Relaxed structures: Sc2PbZrO6

In Sc2PbZrO6, one Sc atom in 8 (site 2 of 2) was replaced by Mg, Fe or Hf. All runs used one cell of 40 atoms, in which the atoms and the lattice relaxed.

Mg substituting for Sc (site 2 of 2) in Sc2PbZrO6 (R3), 1 in 8, spin-polarized, relaxed in r2SCAN:
{"group": "R3", "cell": {"a": 11.102, "c": 14.569}, "sites": [["Mg", "3a", 0, 0, 0.2769], ["O", "9b", 0.0098, 0.6719, 0.2108], ["O", "9b", 0.0106, 0.1735, 0.2095], ["O", "9b", 0.0494, 0.869, 0.7175], ["O", "9b", 0.0513, 0.3705, 0.7171], ["O", "9b", 0.128, 0.6807, 0.7181], ["O", "9b", 0.1546, 0.1159, 0.3841], ["O", "9b", 0.1606, 0.4914, 0.2083], ["O", "9b", 0.1634, 0.0055, 0.876], ["Pb", "3a", 0, 0, 0.0146], ["Pb", "9b", 0.0084, 0.5048, 0.0114], ["Sc", "3a", 0, 0, 0.7844], ["Sc", "9b", 0.0008, 0.5001, 0.7862], ["Sc", "9b", 0.0016, 0.5009, 0.2785], ["Zr", "3a", 0, 0, 0.4855], ["Zr", "9b", 0.1668, 0.3349, 0.8236]]}

Mg substituting for Sc (site 2 of 2) in Sc2PbZrO6 (R3), 1 in 8, spin-polarized, relaxed in PBEsol:
{"group": "R3", "cell": {"a": 11.056, "c": 14.492}, "sites": [["Mg", "3a", 0, 0, 0.2769], ["O", "9b", 0.0098, 0.672, 0.2108], ["O", "9b", 0.0107, 0.1741, 0.2096], ["O", "9b", 0.0499, 0.8695, 0.7173], ["O", "9b", 0.052, 0.371, 0.7168], ["O", "9b", 0.1279, 0.6805, 0.7178], ["O", "9b", 0.1548, 0.1154, 0.3843], ["O", "9b", 0.1607, 0.4911, 0.2088], ["O", "9b", 0.1627, 0.0054, 0.8762], ["Pb", "3a", 0, 0, 0.0139], ["Pb", "9b", 0.0081, 0.5044, 0.0114], ["Sc", "3a", 0, 0, 0.7843], ["Sc", "9b", 0.0009, 0.4999, 0.7862], ["Sc", "9b", 0.0016, 0.501, 0.2782], ["Zr", "3a", 0, 0, 0.4859], ["Zr", "9b", 0.1667, 0.3347, 0.8235]]}

Mg substituting for Sc (site 2 of 2) in Sc2PbZrO6 (R3), 1 in 8, spin-polarized, relaxed in r2SCAN+rVV10:
{"group": "R3", "cell": {"a": 11.08, "c": 14.485}, "sites": [["Mg", "3a", 0, 0, 0.2769], ["O", "9b", 0.0104, 0.6722, 0.2108], ["O", "9b", 0.011, 0.1734, 0.2095], ["O", "9b", 0.0493, 0.869, 0.7173], ["O", "9b", 0.0513, 0.3704, 0.7168], ["O", "9b", 0.1277, 0.6806, 0.7177], ["O", "9b", 0.1546, 0.1157, 0.3836], ["O", "9b", 0.1606, 0.4909, 0.2084], ["O", "9b", 0.1631, 0.0055, 0.8761], ["Pb", "3a", 0, 0, 0.0155], ["Pb", "9b", 0.0081, 0.5048, 0.0121], ["Sc", "3a", 0, 0, 0.7846], ["Sc", "9b", 0.0007, 0.5, 0.786], ["Sc", "9b", 0.0016, 0.5009, 0.2783], ["Zr", "3a", 0, 0, 0.4858], ["Zr", "9b", 0.1669, 0.335, 0.824]]}

Fe substituting for Sc (site 2 of 2) in Sc2PbZrO6 (R3), 1 in 8, spin-polarized, relaxed in r2SCAN:
{"group": "R3", "cell": {"a": 11.112, "c": 14.52}, "sites": [["Fe", "3a", 0, 0, 0.2762], ["O", "9b", 0.0093, 0.1632, 0.2094], ["O", "9b", 0.0107, 0.6699, 0.209], ["O", "9b", 0.0533, 0.8729, 0.7184], ["O", "9b", 0.0554, 0.3746, 0.7188], ["O", "9b", 0.1243, 0.6794, 0.7169], ["O", "9b", 0.1535, 0.1098, 0.3804], ["O", "9b", 0.1611, 0.4917, 0.2076], ["O", "9b", 0.1641, 0.0045, 0.8769], ["Pb", "3a", 0, 0, 0.0182], ["Pb", "9b", 0.0045, 0.5033, 0.0147], ["Sc", "3a", 0, 0, 0.7862], ["Sc", "9b", 0.0011, 0.5001, 0.2791], ["Sc", "9b", 0.1668, 0.3337, 0.1185], ["Zr", "3a", 0, 0, 0.4856], ["Zr", "9b", 0.1663, 0.832, 0.8232]]}

Fe substituting for Sc (site 2 of 2) in Sc2PbZrO6 (R3), 1 in 8, spin-polarized, relaxed in PBEsol:
{"group": "R3", "cell": {"a": 11.063, "c": 14.434}, "sites": [["Fe", "3a", 0, 0, 0.2753], ["O", "9b", 0.0094, 0.1637, 0.2095], ["O", "9b", 0.011, 0.6705, 0.2093], ["O", "9b", 0.0533, 0.8729, 0.7182], ["O", "9b", 0.0558, 0.3748, 0.7185], ["O", "9b", 0.1238, 0.6794, 0.7168], ["O", "9b", 0.154, 0.1094, 0.3803], ["O", "9b", 0.1614, 0.4915, 0.208], ["O", "9b", 0.1636, 0.0044, 0.8771], ["Pb", "3a", 0, 0, 0.018], ["Pb", "9b", 0.0049, 0.5035, 0.0145], ["Sc", "3a", 0, 0, 0.7863], ["Sc", "9b", 0.0012, 0.5002, 0.2789], ["Sc", "9b", "1/6", 0.3337, 0.1186], ["Zr", "3a", 0, 0, 0.4854], ["Zr", "9b", 0.1661, 0.8319, 0.8233]]}

Fe substituting for Sc (site 2 of 2) in Sc2PbZrO6 (R3), 1 in 8, spin-polarized, relaxed in r2SCAN+rVV10:
{"group": "R3", "cell": {"a": 11.09, "c": 14.44}, "sites": [["Fe", "3a", 0, 0, 0.2764], ["O", "9b", 0.0099, 0.1636, 0.2092], ["O", "9b", 0.0112, 0.6702, 0.209], ["O", "9b", 0.0533, 0.8729, 0.7181], ["O", "9b", 0.0554, 0.3745, 0.7184], ["O", "9b", 0.1241, 0.6793, 0.7166], ["O", "9b", 0.1536, 0.1094, 0.3799], ["O", "9b", 0.1612, 0.4913, 0.2078], ["O", "9b", 0.1637, 0.0045, 0.877], ["Pb", "3a", 0, 0, 0.019], ["Pb", "9b", 0.0042, 0.5032, 0.0153], ["Sc", "3a", 0, 0, 0.7863], ["Sc", "9b", 0.0011, 0.5001, 0.2789], ["Sc", "9b", 0.1667, 0.3336, 0.1185], ["Zr", "3a", 0, 0, 0.4858], ["Zr", "9b", 0.1664, 0.8319, 0.8236]]}

Hf substituting for Sc (site 2 of 2) in Sc2PbZrO6 (R3), 1 in 8, spin-polarized, relaxed in r2SCAN:
{"group": "R3", "cell": {"a": 11.186, "c": 14.569}, "sites": [["Hf", "3a", 0, 0, 0.2782], ["O", "9b", 0.0048, 0.1616, 0.2072], ["O", "9b", 0.0072, 0.6668, 0.2064], ["O", "9b", 0.056, 0.3763, 0.7178], ["O", "9b", 0.0566, 0.8779, 0.7165], ["O", "9b", 0.123, 0.6792, 0.7163], ["O", "9b", 0.1527, 0.1087, 0.3821], ["O", "9b", 0.1611, 0.4927, 0.2077], ["O", "9b", 0.1641, 0.0052, 0.8752], ["Pb", "3a", 0, 0, 0.0183], ["Pb", "9b", 0.1693, 0.339, 0.3562], ["Sc", "3a", 0, 0, 0.7885], ["Sc", "9b", 0.1664, 0.8328, 0.1203], ["Sc", "9b", 0.1671, 0.8327, 0.6101], ["Zr", "3a", 0, 0, 0.4913], ["Zr", "9b", 0.0019, 0.5023, 0.4869]]}

Hf substituting for Sc (site 2 of 2) in Sc2PbZrO6 (R3), 1 in 8, spin-polarized, relaxed in PBEsol:
{"group": "R3", "cell": {"a": 11.135, "c": 14.471}, "sites": [["Hf", "3a", 0, 0, 0.2778], ["O", "9b", 0.0057, 0.1635, 0.208], ["O", "9b", 0.0076, 0.6676, 0.2068], ["O", "9b", 0.0569, 0.3775, 0.7173], ["O", "9b", 0.0572, 0.8785, 0.7164], ["O", "9b", 0.1224, 0.6792, 0.716], ["O", "9b", 0.1527, 0.109, 0.3822], ["O", "9b", 0.1613, 0.4923, 0.208], ["O", "9b", 0.165, 0.006, 0.8747], ["Pb", "3a", 0, 0, 0.0186], ["Pb", "9b", 0.169, 0.3394, 0.3558], ["Sc", "3a", 0, 0, 0.7892], ["Sc", "9b", 0.1662, 0.8326, 0.1204], ["Sc", "9b", 0.1669, 0.8325, 0.6099], ["Zr", "3a", 0, 0, 0.4914], ["Zr", "9b", 0.0019, 0.502, 0.487]]}

Hf substituting for Sc (site 2 of 2) in Sc2PbZrO6 (R3), 1 in 8, spin-polarized, relaxed in r2SCAN+rVV10:
{"group": "R3", "cell": {"a": 11.16, "c": 14.494}, "sites": [["Hf", "3a", 0, 0, 0.2782], ["O", "9b", 0.0051, 0.1619, 0.207], ["O", "9b", 0.0079, 0.6674, 0.2067], ["O", "9b", 0.0559, 0.3761, 0.7175], ["O", "9b", 0.0567, 0.8782, 0.7161], ["O", "9b", 0.1228, 0.6791, 0.716], ["O", "9b", 0.1528, 0.1086, 0.3819], ["O", "9b", 0.1609, 0.4921, 0.2078], ["O", "9b", 0.1628, 0.0047, 0.8757], ["Pb", "3a", 0, 0, 0.0184], ["Pb", "9b", 0.1693, 0.8305, 0.3565], ["Sc", "3a", 0, 0, 0.7881], ["Sc", "9b", 0.1666, 0.8331, 0.1204], ["Sc", "9b", 0.1672, 0.3345, 0.61], ["Zr", "3a", 0, 0, 0.4917], ["Zr", "9b", 0.002, 0.5025, 0.4872]]}
